Crystal record: CsRbNa2SSe (P4mm)

This crystal was derived from Cs2Na2SSe (P4mm; itself made from CsNaS by substitution) by replacing 50% of the Cs by Rb in an ordered pattern.

Method
VASP relaxed the cell in PBEsol, with PBE PAW potentials (Na_pv, S, Se, Rb_sv, Cs_sv), a 450 eV cutoff, Gaussian smearing of 0.02 eV. That geometry also served for G0W0@PBE (ABINIT). A copy was also relaxed with the machine-learned potential PET-OMAD-S.

Computing times, on virtual CPUs of a shared server
Method | k-points | One run
PBEsol (VASP) | 6×6×4 | not given
r2SCAN (GPAW) | 6×6×4 | 57 s on 6 CPUs
HSE06@PBE (GPAW) | 3×3×2 | 37 s on 2 CPUs
G0W0@PBE (ABINIT) | 3×3×2 | not given
PET-OMAD-S | n/a | under 1 s on 1 CPU
One run is the wall time to compute the 6-atom cell from scratch, at fixed geometry with those k-points, plus any analysis of its bands, orbitals and charges, which differs between methods.

The G0W0@PBE gap is rough, as its k-mesh is coarse. The formation energy's elemental references include the S8 molecule.

Structure
data_CsRbNa2SSe
_symmetry_space_group_name_H-M 'P4mm'
_symmetry_Int_Tables_number 99
_cell_length_a 4.798
_cell_length_b 4.798
_cell_length_c 7.815
_cell_angle_alpha 90
_cell_angle_beta 90
_cell_angle_gamma 90
loop_
_atom_site_label
_atom_site_fract_x
_atom_site_fract_y
_atom_site_fract_z
Na1 0 0.5 0.0076
S1 0 0 0.2024
Se1 0.5 0.5 0.7966
Rb1 0.5 0.5 0.3438
Cs1 0 0 0.642

Properties
Property | Method and value
Band gap (eV) | PBEsol gives 2.10, G0W0@PBE gives 3.62
Formation energy (eV/atom) | PBEsol gives −1.086, PET-OMAD-S gives −1.090
Volume per atom (Å³) | PBEsol gives 29.99, PET-OMAD-S gives 30.02
Mean static permittivity | PBEsol gives 9.5

In PBEsol the gap is indirect; the valence edge is mainly Se p and S p. Local-orbital PBE+D3(BJ) in the program CP2K has no result, as it failed a test of convergence.

Stability
At 0 K, PBEsol finds no imaginary vibration at the zone centre. Its PBEsol energy of mixing from Cs2Na2SSe and Rb2Na2SSe in the P4mm structure is +6 meV/atom.